Relaxed structures: Cd6SnSb

In Cd6SnSb, one Sn atom in 4 was replaced by Al or Pb. All runs used one cell of 32 atoms, in which the atoms and the lattice relaxed.

Cd6SnSb (P4/mmm), relaxed in PBEsol (VASP):
{"group": "P4/mmm", "cell": {"a": 5.654, "c": 5.887}, "sites": [["Cd", "1a", 0, 0, 0], ["Cd", "1d", 0.5, 0.5, 0.5], ["Cd", "4i", 0, 0.5, 0.2506], ["Sb", "1c", 0.5, 0.5, 0], ["Sn", "1b", 0, 0, 0.5]]}

Al substituting for Sn in Cd6SnSb (P4/mmm), 1 in 4, relaxed in PBEsol (VASP):
{"group": "Immm", "cell": {"a": 11.267, "b": 11.273, "c": 11.705}, "sites": [["Al", "2a", 0, 0, 0], ["Cd", "4i", 0, 0, 0.2434], ["Cd", "4j", 0, 0.5, 0.25], ["Cd", "8l", 0, 0.2413, 0.1223], ["Cd", "8l", 0, 0.2507, 0.3744], ["Cd", "8m", 0.2414, 0, 0.1223], ["Cd", "8m", 0.2493, 0.5, 0.1256], ["Cd", "8n", 0.2482, 0.2478, 0.5], ["Sb", "8k", 0.25, 0.25, 0.25], ["Sn", "2b", 0, 0.5, 0.5], ["Sn", "2c", 0, 0, 0.5], ["Sn", "2d", 0, 0.5, 0]]}

Pb substituting for Sn in Cd6SnSb (P4/mmm), 1 in 4, relaxed in PBEsol (VASP):
{"group": "Immm", "cell": {"a": 11.321, "b": 11.325, "c": 11.806}, "sites": [["Cd", "4i", 0, 0, 0.2526], ["Cd", "4j", 0, 0.5, 0.2502], ["Cd", "8l", 0, 0.2496, 0.3761], ["Cd", "8l", 0, 0.2531, 0.126], ["Cd", "8m", 0.2471, 0.5, 0.374], ["Cd", "8m", 0.2497, 0, 0.376], ["Cd", "8n", 0.2474, 0.2476, 0], ["Pb", "2a", 0, 0, 0], ["Sb", "8k", 0.25, 0.25, 0.25], ["Sn", "2b", 0, 0.5, 0.5], ["Sn", "2c", 0, 0, 0.5], ["Sn", "2d", 0, 0.5, 0]]}
